Au4Mg3 (Immm)

This crystal was built from Au4Ag3 (Immm) by replacing Ag by Mg.

r2SCAN: meta-GGA DFT (our DFT code), gave the structure
PBEsol: plane-wave DFT (our DFT code), relaxed for itself
SevenNet-l3i5: machine-learned potential, relaxed for itself

Computing times, on virtual CPUs of a shared AMD EPYC server
Method | k-points | One run
r2SCAN (our DFT code) | 13×13×13 | 1.7 min on 2 CPUs
r2SCAN (VASP) | 13×13×13 | not given
PBEsol (our DFT code) | 13×13×13 | 2.1 min on 1 CPU
HSEsol (our DFT code) | 11×11×11 | 50 s on 16 CPUs
HSE06 (our DFT code) | 11×11×11 | 53 s on 16 CPUs
SevenNet-l3i5 | n/a | under 1 s on 1 CPU
One run is the wall time to compute the 7-atom cell from scratch, at fixed geometry with those k-points, plus any analysis of its bands, orbitals and charges, which differs between methods.

The cell's proportions changed by 44% as it relaxed. To within 0.02 Å, the relaxed crystal has the higher symmetry I4/mmm. In a test of crystals so near a higher symmetry, about one in twenty had stopped over 1 meV per atom short of its minimum. The density of states is a broadened average over interpolated bands, and can be 20% or more from the value at the Fermi level itself.

The crystal is orthorhombic (Immm). Its primitive cell in POSCAR format:
Au4Mg3
1.0
-3.3952 0 0
0 3.403 0
1.6976 -1.7015 -10.6082
Mg Au
3 4
Direct
0 0 0
0.8534 0.8534 0.7067
0.1466 0.1466 0.2933
0.7113 0.7113 0.4226
0.2887 0.2887 0.5774
0.5716 0.5716 0.1432
0.4284 0.4284 0.8568

Property | r2SCAN | PBEsol | SevenNet-l3i5
Formation energy (eV/atom) | −0.549 | −0.537 | −0.566
Volume per atom (Å³) | 17.51 | 17.25 | 18.14
Bulk modulus (GPa) | n/a | 101 | 88
Density of states at E_F (states/eV per atom) | 0.26 | 0.28 | n/a
Highest phonon at Γ (cm⁻¹) | n/a | 288 | 253

It has no band gap in r2SCAN. It has none in HSEsol or HSE06 either.

At 0 K, SevenNet-l3i5 finds a vibration that is very soft or unstable.